Relaxed structures: Cd3Hg2S5

Films of Cd3Hg2S5 were cut with (010) or (100) faces. Each has the bulk's composition, and bare surfaces. Indices refer to the conventional cell of the ordered crystal (Imm2). On the cubic axes of the simpler crystal in which Cd and Hg aren't told apart, (010) is of the type {110} and (100) is of the type {110}. The in-plane lattice was held at the bulk's, and all atoms relaxed.

The (010) surface of Cd3Hg2S5 (Imm2), 10.3 Å film, relaxed in r2SCAN (VASP):
10
Lattice="5.9055 0 0 0 4.1789 0 0 0 21.2502" pbc="T T F"
S 4.435 0 6.317
Hg 3.279 2.089 6.95
Cd 5.786 0 8.469
S 1.347 2.089 8.573
S 4.349 0 10.625
Cd 2.866 2.089 10.625
S 1.347 2.089 12.677
Cd 5.786 0 12.781
Hg 3.279 2.089 14.301
S 4.435 0 14.933

The (010) surface of Cd3Hg2S5 (Imm2), 10.3 Å film, relaxed in PBEsol (Quantum ESPRESSO):
10
Lattice="5.8536 0 0 0 4.1434 0 0 0 21.2502" pbc="T T F"
S 4.399 0 6.353
Hg 3.253 2.072 6.994
Cd 5.733 0 8.493
S 1.333 2.072 8.592
S 4.309 0 10.625
Cd 2.841 2.072 10.625
S 1.333 2.072 12.658
Cd 5.733 0 12.757
Hg 3.253 2.072 14.257
S 4.399 0 14.898

The (100) surface of Cd3Hg2S5 (Imm2), 8.3 Å film, relaxed in r2SCAN (VASP):
40
Lattice="5.9055 0 0 0 20.8579 0 0 0 19.2165" pbc="T T F"
S 1.643 4.184 6.239
S 1.643 16.674 6.239
S 1.509 8.349 6.31
S 1.509 12.509 6.31
S 1.507 0 6.351
Cd 2.682 2.066 7.029
Cd 2.668 10.429 7.004
Cd 2.682 18.792 7.029
Hg 2.711 6.321 7.074
Hg 2.711 14.537 7.074
Hg 0.011 4.235 8.097
Hg 0.011 16.622 8.097
Cd 0.091 0 8.427
Cd 0.084 8.314 8.384
Cd 0.084 12.544 8.384
S 4.551 10.429 8.644
S 4.553 2.098 8.677
S 4.545 6.252 8.749
S 4.545 14.606 8.749
S 4.553 18.76 8.677
S 1.592 4.177 10.467
S 1.6 8.331 10.539
S 1.6 12.527 10.539
S 1.592 16.681 10.467
S 1.598 0 10.573
Cd 3.037 2.115 10.832
Cd 3.044 10.429 10.789
Cd 3.037 18.743 10.832
Hg 2.964 6.194 11.119
Hg 2.964 14.664 11.119
Hg 5.663 4.108 12.142
Hg 5.663 16.75 12.142
Cd 5.621 0 12.213
Cd 5.635 8.363 12.187
Cd 5.635 12.495 12.187
S 4.462 2.08 12.906
S 4.46 10.429 12.866
S 4.462 18.778 12.906
S 4.596 6.245 12.978
S 4.596 14.613 12.978

The (100) surface of Cd3Hg2S5 (Imm2), 8.3 Å film, relaxed in PBEsol (Quantum ESPRESSO):
40
Lattice="5.8536 0 0 0 20.6752 0 0 0 19.2165" pbc="T T F"
S 1.603 4.142 6.274
S 1.498 8.277 6.338
S 1.498 12.398 6.338
S 1.603 16.533 6.274
S 1.493 0 6.355
Cd 2.654 2.048 7.055
Hg 2.672 6.246 7.086
Cd 2.642 10.338 7.052
Hg 2.672 14.43 7.086
Cd 2.654 18.627 7.055
Hg 0.043 4.179 8.19
Hg 0.043 16.497 8.19
Cd 0.097 0 8.422
Cd 0.09 8.248 8.401
Cd 0.09 12.427 8.401
S 4.513 2.074 8.684
S 4.504 6.202 8.745
S 4.514 10.338 8.67
S 4.504 14.473 8.745
S 4.513 18.601 8.684
S 1.588 0 10.547
S 1.577 4.136 10.472
S 1.587 8.264 10.533
S 1.587 12.411 10.533
S 1.577 16.539 10.472
Cd 3.017 2.089 10.815
Cd 3.024 10.338 10.794
Cd 3.017 18.586 10.815
Hg 2.97 6.159 11.026
Hg 2.97 14.516 11.026
Hg 5.599 4.092 12.13
Hg 5.599 16.583 12.13
Cd 5.569 0 12.164
Cd 5.581 8.289 12.162
Cd 5.581 12.386 12.162
S 4.425 2.06 12.878
S 4.53 6.196 12.943
S 4.42 10.338 12.862
S 4.53 14.479 12.943
S 4.425 18.615 12.878
